Relaxed structures: HfSnTe4

Biaxial strain was applied to HfSnTe4 in the (001) plane. Positive strain is tensile. The atoms and the rest of the lattice relaxed, so that the only stress is the imposed one.

HfSnTe4 (I-4), -2.4% biaxial strain in the (001) plane, relaxed in PBE (GPAW):
{"group": "I-4", "cell": {"a": 6.328, "c": 11.947}, "sites": [["Hf", "2d", 0, 0.5, 0.75], ["Sn", "2a", 0, 0, 0], ["Te", "8g", 0.2267, 0.2534, 0.3682]]}

HfSnTe4 (I-4), -1.2% biaxial strain in the (001) plane, relaxed in PBE (GPAW):
{"group": "I-4", "cell": {"a": 6.406, "c": 11.814}, "sites": [["Hf", "2d", 0, 0.5, 0.75], ["Sn", "2a", 0, 0, 0], ["Te", "8g", 0.2307, 0.2541, 0.3677]]}

HfSnTe4 (I-4), +1.2% biaxial strain in the (001) plane, relaxed in PBE (GPAW):
{"group": "I-4", "cell": {"a": 6.561, "c": 11.55}, "sites": [["Hf", "2d", 0, 0.5, 0.75], ["Sn", "2a", 0, 0, 0], ["Te", "8g", 0.2385, 0.2551, 0.3669]]}

HfSnTe4 (I-4), +2.4% biaxial strain in the (001) plane, relaxed in PBE (GPAW):
{"group": "I-4", "cell": {"a": 6.639, "c": 11.42}, "sites": [["Hf", "2d", 0, 0.5, 0.75], ["Sn", "2a", 0, 0, 0], ["Te", "8g", 0.2424, 0.2553, 0.3666]]}

HfSnTe4 (I-4), +2.4% biaxial strain in the (001) plane, other dimensions held, relaxed in PBE (GPAW):
{"group": "I-4", "cell": {"a": 6.639, "c": 11.681}, "sites": [["Hf", "2d", 0, 0.5, 0.75], ["Sn", "2a", 0, 0, 0], ["Te", "8g", 0.2452, 0.7459, 0.1328]]}
